Orthorhombic MgSc2PbO6 from first principles

MgSc2PbO6 was built from BaSc2TiO6 (Pmn21; itself made from GdScO3 by substitution) by replacing Ba by Mg, then replacing Ti by Pb.

We optimised the atoms and lattice with plane-wave r2SCAN in VASP, keeping the symmetry. For comparison we relaxed it with PBEsol (VASP) and the machine-learned potential SevenNet-l3i5+D3(BJ).

Computing times, on virtual CPUs of a shared server
Method | k-points | One run
r2SCAN (VASP) | 6×6×6 | not given
r2SCAN (GPAW) | 6×6×6 | 9.8 min on 8 CPUs
PBEsol (VASP) | 6×6×6 | not given
LAK (VASP) | 6×6×6 | not given
SevenNet-l3i5+D3(BJ) | n/a | under 1 s on 1 CPU
One run is the wall time to compute the 10-atom cell from scratch, at fixed geometry with those k-points, plus any analysis of its bands, orbitals and charges, which differs between methods.

Spin-orbit coupling is left out of the properties listed below, though the crystal holds Pb.

{"space_group": "Imm2 (No. 44)", "abc_angstrom": [5.68, 8.22, 5.248], "angles": [90, 90, 90], "sites": [["O", "8e", 0.2528, 0.3388, 0.4935], ["O", "2b", 0, 0.5, 0.0833], ["O", "2a", 0, 0, 0.423], ["Sc", "4d", 0, 0.2314, 0.2606], ["Pb", "2b", 0.5, 0, 0.1949], ["Mg", "2a", 0, 0, 0.8037]]}

Property | Method and value
Band gap (eV) | r2SCAN gives 0.94, PBEsol gives 0.54
Formation energy (eV/atom) | r2SCAN gives −2.709, PBEsol gives −2.538, SevenNet-l3i5+D3(BJ) gives −2.532
Volume per atom (Å³) | r2SCAN gives 12.25, PBEsol gives 12.13, SevenNet-l3i5+D3(BJ) gives 12.25
Bulk modulus (GPa) | SevenNet-l3i5+D3(BJ) gives 138
Harmonic-mean electron mass (m_e) | r2SCAN gives 0.457, PBEsol gives 0.371

In r2SCAN the gap is direct; the valence edge is mainly O p; the conduction edge is mainly O p and Pb s.

At 0 K, SevenNet-l3i5+D3(BJ) finds it unstable, with imaginary vibration in a supercell of 80 atoms (down to 57i cm⁻¹).